Magnetic moments of RbK5Mn2O7 (Pc)

The starting structure is that of K6Ti2O7 (Pc), with Ti replaced by Mn, and the K on one of its sites replaced by Rb.

Method
VASP relaxed the atoms and the lattice in PBE+U, with PBE PAW potentials (O, K_sv, Mn_pv, Rb_sv), a 520 eV cutoff, Gaussian smearing of 0.05 eV, U = 3.9 eV on Mn d and 4×3×3 k-points along the computed cell's own vectors. r2SCAN was run once at that geometry, with no U, from the same starting spins. The spins are collinear and spin–orbit coupling is left out, so no moment has an orbital part. An atom's moment is the part within a sphere round it, so the atoms' moments needn't add up to the cell's. In a test, such moments on V to Ni lay typically 0.2 to 0.4 μB from measured ordered moments. In a test, a search of spin orders like the one below ended with antiparallel spins for three in four known antiferromagnets, and with parallel ones for seven in eight ferromagnets.

Computing times, on virtual CPUs of a shared Intel Xeon server
Method | k-points | Work | Runs | Total CPU time
PBE+U (VASP) | 4×3×3 | 1 cell of 30 atoms, relaxed | 8 | 10 h
r2SCAN (VASP) | 4×3×3 | 1 cell of 30 atoms, fixed geometry | 1 | 2.6 h
A total includes any relaxation, mostly from another method's geometry, and further runs for band edges, spin states, other properties or references, whose cells and meshes can differ.

The PBE+U formation energy is against the pure elements, each relaxed by the same method but with no U on Mn. It includes the fitted corrections of Wang et al. (2021) that the Materials Project uses: −0.687 eV for each O and −1.668 eV for each Mn. In a test on known compounds, such values lay typically 0.05 eV per atom from measured enthalpies, and over 0.18 in one case of ten. It doesn't show whether the crystal is stable against other compounds.

Structure
The crystal is monoclinic, Pc (No. 7), with a = 6.643 Å, b = 9.344 Å, c = 11.098 Å, β = 121.8°. These and the sites are of the conventional cell, and the computed one has 30 atoms.

Element | Site | Position | Spin moment in PBE+U (μB) | Spin moment in r2SCAN (μB)
O | 2a | 0.2739, 0.0745, 0.0124 | −0.04 | 0.02
O | 2a | 0.8251, 0.4580, 0.2940 | −0.03 | 0.04
O | 2a | 0.5455, 0.6587, 0.0472 | −0.03 | 0.03
O | 2a | 0.0483, 0.1461, 0.1650 | −0.04 | 0.03
O | 2a | 0.8023, 0.0374, 0.4230 | −0.04 | 0.03
O | 2a | 0.8411, 0.7400, 0.3651 | −0.03 | 0.01
O | 2a | 0.3335, 0.6086, 0.2043 | −0.02 | 0.05
K | 2a | 0.3651, 0.1032, 0.7925 | 0.00 | 0.00
K | 2a | 0.1105, 0.2296, 0.4242 | 0.00 | 0.00
K | 2a | 0.2487, 0.5885, 0.4224 | 0.00 | 0.00
K | 2a | 0.9013, 0.4642, 0.0735 | 0.00 | 0.00
K | 2a | 0.7196, 0.0540, 0.6431 | 0.00 | 0.00
Mn | 2a | 0.0000, 0.1068, 0.9973 | 2.80 | 2.53
Mn | 2a | 0.6257, 0.6102, 0.2244 | 3.19 | 2.94
Rb | 2a | 0.5047, 0.2695, 0.2946 | 0.00 | 0.00

Results
Net spin moment of the 30-atom cell: PBE+U gives 12.00 μB, r2SCAN gives 12.00 μB
Formation energy: PBE+U gives −1.755 eV/atom
Volume: PBE+U gives 19.51 Å³ per atom

In PBE+U the state given has parallel spins, and a gap at the computed k-points. Its spins started with sizes of 5 μB on Mn. The crystal was first relaxed from a start with parallel spins, and two other patterns of signs were then tried at that geometry. The first state is the one given. The nearest other had antiparallel spins that cancel, and lay within 1 meV per atom of Mn of it, above or below. So small a difference leaves the true order open. The relaxation kept the symmetry of the atoms and their starting spins. Any distortions of under 0.02 Å were then averaged out.